Relaxed structures: TiTe2

The amount of Sb in a sheet of TiTe2 was varied, by putting it in place of one Ti atom in cells of 36, 21 and 12 atoms. In each cell the atoms and the in-plane lattice relaxed.

A sheet of TiTe2, relaxed in LDA:
3
Lattice="3.6265 0 0 -1.8132 3.1406 0 0 0 16.4611" pbc="T T F"
Te 1.813 1.047 6.494
Ti 0 0 8.231
Te 0 2.094 9.967

Sb substituting for Ti in a sheet of TiTe2, 8.33% Sb, relaxed in LDA:
36
Lattice="11.066 6.3889 0 -11.066 6.3889 0 0 0 16.4611" pbc="T T F"
Te -2.039 1.177 6.485
Te 2.039 1.177 6.485
Te -7.376 4.258 6.525
Te -3.733 4.287 6.507
Te 0 4.261 6.525
Te 3.733 4.287 6.507
Te 7.376 4.258 6.525
Te -1.847 7.402 6.507
Te 1.847 7.402 6.507
Te -5.487 7.478 6.507
Te 5.487 7.478 6.507
Te 0 10.424 6.485
Sb 0 0 8.231
Ti -5.533 3.194 8.231
Ti -1.875 3.248 8.231
Ti 1.875 3.248 8.231
Ti 5.533 3.194 8.231
Ti -7.316 6.389 8.231
Ti -3.689 6.389 8.231
Ti 0 6.389 8.231
Ti 3.689 6.389 8.231
Ti 7.316 6.389 8.231
Ti -1.875 9.53 8.231
Ti 1.875 9.53 8.231
Te -3.69 2.131 9.936
Te 3.69 2.131 9.936
Te 0 8.517 9.936
Te 0 2.354 9.976
Te -9.027 5.212 9.976
Te 9.027 5.212 9.976
Te -5.487 5.3 9.954
Te 5.487 5.3 9.954
Te -1.847 5.376 9.954
Te 1.847 5.376 9.954
Te -3.733 8.491 9.954
Te 3.733 8.491 9.954

Sb substituting for Ti in a sheet of TiTe2, 14.3% Sb, relaxed in LDA:
21
Lattice="-1.8613 9.6718 0 -7.4454 -6.4479 0 0 0 16.4611" pbc="T T F"
Te -7.436 -2.198 6.53
Te -3.685 -2.117 6.53
Te -5.63 1.091 6.53
Te -2.061 1.185 6.482
Te -3.723 4.299 6.505
Te -7.25 4.416 6.482
Te -1.857 7.294 6.482
Ti -5.6 -3.174 8.225
Ti -7.394 -0.011 8.225
Ti -3.758 -0.039 8.225
Sb 0 0 8.231
Ti -1.913 3.235 8.236
Ti -5.549 3.263 8.236
Ti -3.706 6.398 8.236
Te -3.676 2.133 9.931
Te -5.622 5.341 9.931
Te -1.87 5.422 9.931
Te -7.45 -4.071 9.979
Te -2.057 -1.193 9.979
Te -5.584 -1.075 9.956
Te -7.246 2.039 9.979

Sb substituting for Ti in a sheet of TiTe2, 25% Sb, relaxed in LDA:
12
Lattice="7.6229 0 0 -3.8115 6.6017 0 0 0 16.4611" pbc="T T F"
Te 2.05 1.184 6.52
Te 5.573 1.184 6.52
Te 3.811 4.235 6.52
Te 0 4.401 6.567
Sb 0 0 8.231
Ti 3.811 0 8.231
Ti -1.906 3.301 8.231
Ti 1.906 3.301 8.231
Te 3.811 2.201 9.894
Te 0 2.367 9.941
Te -1.762 5.418 9.941
Te 1.762 5.418 9.941
